Relaxed structures: CuHf

In CuHf, every Hf atom was replaced by Ti, Zn or Nb. Each began in the structure of CuHf, and the atoms and the lattice relaxed within its symmetry.

CuHf (Pm-3m), relaxed in PBEsol (VASP):
{"group": "Pm-3m", "cell": {"a": 3.191}, "sites": [["Cu", "1a", 0, 0, 0], ["Hf", "1b", 0.5, 0.5, 0.5]]}

CuHf (Pm-3m), relaxed in WC (GPAW):
{"group": "Pm-3m", "cell": {"a": 3.204}, "sites": [["Cu", "1a", 0, 0, 0], ["Hf", "1b", 0.5, 0.5, 0.5]]}

CuHf (Pm-3m), relaxed in LDA (SIESTA):
{"group": "Pm-3m", "cell": {"a": 3.149}, "sites": [["Cu", "1a", 0, 0, 0], ["Hf", "1b", 0.5, 0.5, 0.5]]}

CuTi (Pm-3m), spin-polarized, unstable to distortion according to a learned potential, relaxed in WC (GPAW):
{"group": "Pm-3m", "cell": {"a": 3.046}, "sites": [["Cu", "1a", 0, 0, 0], ["Ti", "1b", 0.5, 0.5, 0.5]]}

CuZn (Pm-3m), relaxed in WC (GPAW):
{"group": "Pm-3m", "cell": {"a": 2.919}, "sites": [["Cu", "1a", 0, 0, 0], ["Zn", "1b", 0.5, 0.5, 0.5]]}

CuNb (Pm-3m), unstable to distortion according to a learned potential, relaxed in WC (GPAW):
{"group": "Pm-3m", "cell": {"a": 3.093}, "sites": [["Cu", "1a", 0, 0, 0], ["Nb", "1b", 0.5, 0.5, 0.5]]}

CuTi (Pm-3m), held on the lattice of CuHf, spin-polarized, relaxed in PBEsol (VASP):
{"group": "Pm-3m", "cell": {"a": 3.191}, "sites": [["Cu", "1a", 0, 0, 0], ["Ti", "1b", 0.5, 0.5, 0.5]]}

CuTi (Pm-3m), held on the lattice of CuHf, spin-polarized, relaxed in WC (GPAW):
{"group": "Pm-3m", "cell": {"a": 3.204}, "sites": [["Cu", "1a", 0, 0, 0], ["Ti", "1b", 0.5, 0.5, 0.5]]}

CuTi (Pm-3m), held on the lattice of CuHf, spin-polarized, relaxed in r2SCAN (VASP):
{"group": "Pm-3m", "cell": {"a": 3.214}, "sites": [["Cu", "1a", 0, 0, 0], ["Ti", "1b", 0.5, 0.5, 0.5]]}
